Relaxed structures: Co4Cu

Films of Co4Cu with (10-11) faces were cut to different thicknesses. Each has the bulk's composition, and bare surfaces. Indices refer to the conventional cell of the ordered crystal (R-3m). On the cubic axes of the simpler crystal in which Co and Cu aren't told apart, (10-11) is of the type {733}. The in-plane lattice was held at the bulk's, and all atoms relaxed.

The (10-11) surface of Co4Cu (R-3m), 4.2 Å film, spin-polarized, relaxed in PBEsol:
10
Lattice="10.2159 0 0 -0.2957 2.4402 0 0 0 16.832" pbc="T T F"
Co 6.977 2.083 6.79
Co 0.884 1.345 7.052
Cu 5.08 0.616 7.319
Co 9.03 2.332 7.742
Co 2.932 1.593 8.052
Co 7.284 0.883 8.78
Co 1.186 0.144 9.09
Cu 5.136 1.86 9.513
Co 9.332 1.131 9.78
Co 3.239 0.393 10.042

The (10-11) surface of Co4Cu (R-3m), 4.2 Å film, spin-polarized, relaxed in r2SCAN:
10
Lattice="10.3496 0.0053 0 -0.2983 2.4617 0 0 0 16.832" pbc="T T F"
Co 7.051 2.103 6.832
Co 0.813 1.347 6.998
Cu 5.137 0.623 7.331
Co 9.133 2.356 7.793
Co 2.946 1.606 7.99
Co 7.405 0.897 8.842
Co 1.218 0.148 9.039
Cu 5.214 1.881 9.501
Co 9.538 1.156 9.834
Co 3.3 0.4 10

The (10-11) surface of Co4Cu (R-3m), 6.4 Å film, spin-polarized, relaxed in PBEsol:
15
Lattice="10.2159 0 0 -0.2957 2.4402 0 0 0 18.9555" pbc="T T F"
Co 6.98 2.084 6.697
Co 0.889 1.346 7.047
Cu 5.078 0.615 7.31
Co 9.031 2.332 7.742
Co 2.935 1.594 8.137
Co 7.283 0.883 8.688
Co 1.205 0.146 9.07
Cu 5.108 1.857 9.478
Co 9.306 1.128 9.886
Co 3.229 0.391 10.268
Co 7.281 2.12 10.818
Co 1.185 1.382 11.213
Cu 5.434 0.658 11.646
Co 9.327 2.368 11.909
Co 3.236 1.63 12.259

The (10-11) surface of Co4Cu (R-3m), 6.4 Å film, spin-polarized, relaxed in r2SCAN:
15
Lattice="10.3496 0.0053 0 -0.2983 2.4617 0 0 0 18.9555" pbc="T T F"
Co 7.081 2.107 6.709
Co 0.862 1.353 7
Cu 5.146 0.624 7.313
Co 9.164 2.359 7.757
Co 2.969 1.609 8.117
Co 7.35 0.891 8.708
Co 1.212 0.147 9.046
Cu 5.176 1.876 9.478
Co 9.438 1.144 9.909
Co 3.3 0.4 10.248
Co 7.383 2.144 10.838
Co 1.187 1.393 11.198
Cu 5.504 0.667 11.643
Co 9.489 2.399 11.955
Co 3.271 1.645 12.246

The (10-11) surface of Co4Cu (R-3m), 8.5 Å film, spin-polarized, relaxed in PBEsol:
20
Lattice="10.2159 0 0 -0.2957 2.4402 0 0 0 21.079" pbc="T T F"
Co 6.962 2.082 6.682
Co 0.891 1.346 7.053
Cu 5.063 0.614 7.296
Co 9.023 2.331 7.746
Co 2.938 1.594 8.172
Co 7.28 0.882 8.663
Co 1.201 0.146 9.061
Cu 5.107 1.857 9.464
Co 9.303 1.127 9.878
Co 3.232 0.392 10.287
Co 7.28 2.12 10.792
Co 1.208 1.384 11.2
Cu 5.405 0.655 11.615
Co 9.311 2.366 12.018
Co 3.231 1.63 12.416
Co 7.574 0.918 12.907
Co 1.489 0.18 13.333
Cu 5.448 1.898 13.783
Co 9.621 1.166 14.026
Co 3.55 0.43 14.397

The (10-11) surface of Co4Cu (R-3m), 8.5 Å film, spin-polarized, relaxed in r2SCAN:
20
Lattice="10.3496 0.0053 0 -0.2983 2.4617 0 0 0 21.079" pbc="T T F"
Co 7.071 2.106 6.678
Co 0.874 1.355 7.006
Cu 5.141 0.623 7.299
Co 9.16 2.359 7.735
Co 2.977 1.61 8.136
Co 7.355 0.891 8.67
Co 1.216 0.147 9.036
Cu 5.165 1.875 9.465
Co 9.441 1.144 9.884
Co 3.277 0.397 10.281
Co 7.373 2.142 10.798
Co 1.209 1.395 11.195
Cu 5.486 0.665 11.614
Co 9.434 2.392 12.043
Co 3.295 1.648 12.409
Co 7.674 0.93 12.943
Co 1.491 0.181 13.344
Cu 5.51 1.917 13.78
Co 9.776 1.185 14.073
Co 3.58 0.434 14.401
